Crystal record: Mg8Gd3CuZn6 (P-62m)

The starting structure is that of Mg4LaCu (P-62m), with La replaced by Gd, the Cu on one of its sites replaced by Mg, and the Mg on one of its sites replaced by Zn.

Method
VASP relaxed the atoms and the lattice in PBE+U, with PBE PAW potentials (Mg, Cu, Zn, Gd), a 520 eV cutoff, Gaussian smearing of 0.1 eV, U = 6 eV on Gd f and 3×3×7 k-points along the computed cell's own vectors. The spins are collinear and spin–orbit coupling is left out, so no moment has an orbital part. An atom's moment is the part within a sphere round it, so the atoms' moments needn't add up to the cell's. In a test, a search of spin orders like the one below ended with antiparallel spins for three in four known antiferromagnets, and with parallel ones for seven in eight ferromagnets.

Computing times, on virtual CPUs of a shared server
Method | k-points | Work | Runs | Total CPU time
PBE+U (VASP) | 3×3×7 | 1 cell of 18 atoms, relaxed | 9 | 12 h
A total includes any relaxation, mostly from another method's geometry, and further runs for band edges, spin states, other properties or references, whose cells and meshes can differ.

A machine-learned potential finds that the relaxed structure, once disturbed, distorts and gains about 13 meV per atom or more. The PBE+U formation energy is against the pure elements, each relaxed by the same method, and has no fitted corrections. In a test on known compounds, such values lay typically 0.05 eV per atom from measured enthalpies, and over 0.18 in one case of ten. It doesn't show whether the crystal is stable against other compounds.

Results
Property | Method and value
Net spin moment of the 18-atom cell | PBE+U gives 7.39 μB
Formation energy | PBE+U gives −0.152 eV/atom
Volume | PBE+U gives 20.50 Å³ per atom

In PBE+U the state given has antiparallel spins that don't cancel, and no gap or one of under 0.1 eV. Its spins started with sizes of 7 μB on Gd. The crystal was first relaxed from a start with parallel spins, and one other pattern of signs was then tried at that geometry. That lay 7 meV per atom of Gd below the first state, so it was relaxed in its turn and is the one given. The first had parallel spins, with a net moment of 22.08 μB for this cell. So small a difference leaves the true order open. The relaxation kept the symmetry of the atoms and their starting spins. Any distortions of under 0.02 Å were then averaged out.

Structure
The crystal is hexagonal (P-62m). Its 18-atom cell in extended XYZ format, in Å:
18
Lattice="10.1334 0 0 -5.0667 8.7758 0 0 0 4.1504" pbc="T T T"
Mg 4.207 7.287 2.075
Mg -0.86 1.489 2.075
Mg 1.719 0 2.075
Mg -3.717 6.438 0
Mg 1.349 2.337 0
Mg 7.434 0 0
Mg 5.067 2.925 0
Mg 0 5.851 0
Cu 0 0 0
Zn 1.259 7.163 2.075
Zn 0.507 4.105 2.075
Zn 3.301 2.491 2.075
Zn 6.325 1.613 2.075
Zn -1.765 6.284 2.075
Zn 5.574 4.671 2.075
Gd -2.064 3.574 0
Gd 4.127 0 0
Gd 3.003 5.201 0

Spin moments in μB, in the same order of atoms:
PBE+U: 0.00 0.00 0.00 0.00 0.00 0.00 0.00 0.00 0.00 0.00 0.00 0.00 −0.01 −0.01 0.00 7.00 7.00 −7.01